Relaxed structures: AsSbSe3

In AsSbSe3, one Sb atom in 8 was replaced by Mg, Si or Sn. All runs used one cell of 40 atoms, in which the atoms and the lattice relaxed.

AsSbSe3 (Pnma), relaxed in rVV10:
{"group": "Pnma", "cell": {"a": 12.663, "b": 3.933, "c": 10.98}, "sites": [["As", "4c", 0.0514, 0.25, 0.3364], ["Sb", "4c", 0.1411, 0.75, 0.0338], ["Se", "4c", 0.0456, 0.25, 0.8536], ["Se", "4c", 0.1263, 0.75, 0.4631], ["Se", "4c", 0.2138, 0.25, 0.2022]]}

Mg substituting for Sb in AsSbSe3 (Pnma), 1 in 8, relaxed in rVV10:
40
Lattice="0 7.8413 0 -0.065 -3.9207 -10.5766 -13.0614 0 -0.0688" pbc="T T T"
Sb -11.306 -0.98 -10.296
Se -4.887 -0.98 -10.27
Sb -11.321 2.941 -10.283
Se -4.917 2.941 -10.272
As -5.87 -2.913 -8.863
Se -0.59 -0.98 -8.94
As -5.87 0.953 -8.863
Se -0.608 2.941 -8.938
Se -10.354 -2.949 -8.495
Se -10.354 0.989 -8.495
Se -3.848 0.87 -7.327
Se -3.848 5.011 -7.327
Se -7.411 -0.98 -7.096
As -12.447 0.984 -7.006
As -12.447 4.897 -7.006
Se -7.066 2.941 -6.928
Mg -5.149 -0.98 -5.76
Sb -4.675 2.941 -5.688
Se -11.44 -0.98 -5.632
Se -11.418 2.941 -5.632
Sb -8.314 0.946 -5.043
Se -1.682 0.985 -4.993
Sb -8.314 4.935 -5.043
Se -1.682 4.896 -4.993
Se -5.95 0.861 -3.811
Se -5.95 5.02 -3.811
As -0.677 -0.98 -3.624
As -0.66 2.94 -3.62
Se -9.285 -0.98 -3.165
Se -9.257 2.941 -3.165
Se -2.775 2.94 -2.165
Se -2.785 6.861 -2.157
As -7.152 6.861 -1.767
Se -12.541 0.982 -1.696
As -7.209 2.941 -1.695
Se -12.541 4.899 -1.696
Se -8.129 0.996 -0.323
Sb -1.834 0.98 -0.348
Se -8.129 4.885 -0.323
Sb -1.834 4.901 -0.348

Si substituting for Sb in AsSbSe3 (Pnma), 1 in 8, spin-polarized, relaxed in rVV10:
40
Lattice="0 7.8246 0 -0.0238 -3.9123 -10.9661 -12.6651 0 -0.0272" pbc="T T T"
Sb -10.892 -0.978 -10.614
Se -4.744 -0.978 -10.589
Sb -10.897 2.934 -10.607
Se -4.656 2.934 -10.465
Se -0.579 -0.978 -9.337
Se -0.592 2.934 -9.338
As -5.719 -2.922 -9.188
As -5.719 0.966 -9.188
Se -9.958 -2.936 -8.766
Se -9.958 0.98 -8.766
Se -3.758 0.814 -7.561
Se -3.758 5.054 -7.561
As -12.017 0.976 -7.284
As -12.017 4.892 -7.284
Se -7.024 -0.978 -7.207
Se -6.933 2.934 -7.058
Si -4.848 -0.978 -6.269
Se -11.066 -0.978 -5.881
Se -11.053 2.934 -5.889
Sb -4.623 2.934 -5.693
Sb -8.124 0.973 -5.131
Se -1.626 0.99 -5.096
Sb -8.124 4.895 -5.131
Se -1.626 4.878 -5.096
Se -5.713 0.876 -3.981
Se -5.713 4.992 -3.981
As -0.68 -0.978 -3.718
As -0.634 2.934 -3.723
Se -8.985 2.934 -3.27
Se -9.022 -0.978 -3.229
Se -2.695 2.934 -2.229
Se -2.724 6.847 -2.217
As -6.875 2.934 -1.861
As -6.978 6.847 -1.773
Se -12.072 0.973 -1.634
Se -12.072 4.896 -1.634
Se -7.88 0.996 -0.421
Sb -1.772 0.977 -0.385
Se -7.88 4.872 -0.421
Sb -1.772 4.891 -0.385

Sn substituting for Sb in AsSbSe3 (Pnma), 1 in 8, relaxed in rVV10:
40
Lattice="0 7.8639 0 0.0077 -3.932 -10.6004 -13.0612 0 0.0103" pbc="T T T"
Se -4.942 2.949 -10.353
Se -4.887 -0.983 -10.316
Sb -11.231 -0.983 -10.221
Sb -11.222 2.949 -10.21
Se -0.536 -0.983 -8.978
Se -0.532 2.949 -8.974
As -5.893 -2.929 -8.924
As -5.893 0.963 -8.924
Se -10.298 -2.949 -8.403
Se -10.298 0.983 -8.403
Se -3.743 0.993 -7.544
Se -3.743 4.905 -7.544
As -12.412 0.988 -6.95
Se -7.042 2.949 -6.956
As -12.412 4.91 -6.95
Se -7.098 -0.983 -6.907
Sb -4.629 2.949 -5.82
Se -11.418 -0.983 -5.576
Se -11.408 2.949 -5.576
Sn -4.638 -0.983 -5.547
Se -1.656 0.991 -5.007
Se -1.656 4.907 -5.007
Sb -8.278 0.961 -4.924
Sb -8.278 4.937 -4.924
As -0.66 -0.983 -3.629
Se -5.994 1.016 -3.581
As -0.646 2.949 -3.633
Se -5.994 4.882 -3.581
Se -9.3 -0.983 -3.15
Se -9.321 2.949 -3.12
Se -2.758 2.949 -2.166
Se -2.767 6.881 -2.164
As -7.213 2.949 -1.699
Se -12.519 0.981 -1.611
Se -12.519 4.917 -1.611
As -7.175 6.881 -1.646
Sb -1.814 0.983 -0.357
Sb -1.814 4.915 -0.357
Se -8.218 0.971 -0.279
Se -8.218 4.927 -0.279
